Relaxed structures: Fe2Ni5

Films of Fe2Ni5 with (100) faces were cut to different thicknesses. Each has the bulk's composition, and bare surfaces. Indices refer to the conventional cell of the ordered crystal (C2/m). On the cubic axes of the simpler crystal in which Fe and Ni aren't told apart, (100) is of the type {211}. The in-plane lattice was held at the bulk's, and all atoms relaxed.

Fe2Ni5 (C2/m), spin-polarized, relaxed in PBEsol (VASP):
{"group": "C2/m", "cell": {"a": 10.77, "b": 2.458, "c": 6.051, "beta": 112.05}, "sites": [["Fe", "4i", 0.074, 0, 0.218], ["Ni", "2d", 0, 0.5, 0.5], ["Ni", "4i", 0.1408, 0.5, 0.9263], ["Ni", "4i", 0.2135, 0, 0.6426]]}

The (100) surface of Fe2Ni5 (C2/m), 5.0 Å film, spin-polarized, relaxed in PBEsol (VASP):
7
Lattice="2.4583 0 0 0 6.0508 0 0 0 17.2629" pbc="T T F"
Ni 1.229 0.96 6.606
Ni 0 5.022 7.315
Fe 1.229 3.011 7.805
Ni 0 1.003 8.631
Fe 1.229 5.047 9.458
Ni 0 3.035 9.948
Ni 1.229 1.047 10.657

The (100) surface of Fe2Ni5 (C2/m), 10.0 Å film, spin-polarized, relaxed in PBEsol (VASP):
14
Lattice="2.4583 0 0 0 6.0508 0 0 0 22.2539" pbc="T T F"
Ni 1.229 0.995 6.611
Ni 0 5.051 7.262
Fe 1.229 3.02 7.821
Ni 0 1.021 8.647
Fe 1.229 5.042 9.367
Ni 0 3.024 10.027
Ni 1.229 1.004 10.764
Ni 0 5.031 11.49
Ni 1.229 3.011 12.227
Fe 0 0.993 12.887
Ni 1.229 5.014 13.607
Fe 0 3.015 14.433
Ni 1.229 0.984 14.992
Ni 0 5.04 15.643

The (100) surface of Fe2Ni5 (C2/m), 15.0 Å film, spin-polarized, relaxed in PBEsol (VASP):
21
Lattice="2.4583 0 0 0 6.0508 0 0 0 27.2449" pbc="T T F"
Ni 1.229 0.995 6.616
Ni 0 5.05 7.268
Fe 1.229 3.022 7.82
Ni 0 1.022 8.651
Fe 1.229 5.045 9.372
Ni 0 3.026 10.019
Ni 1.229 1.006 10.768
Ni 0 5.035 11.492
Ni 1.229 3.022 12.207
Fe 0 0.989 12.891
Ni 1.229 5.032 13.622
Fe 0 3.024 14.353
Ni 1.229 0.991 15.038
Ni 0 5.029 15.753
Ni 1.229 3.007 16.477
Ni 0 0.987 17.226
Fe 1.229 5.018 17.873
Ni 0 2.991 18.594
Fe 1.229 0.991 19.425
Ni 0 5.013 19.977
Ni 1.229 3.018 20.629
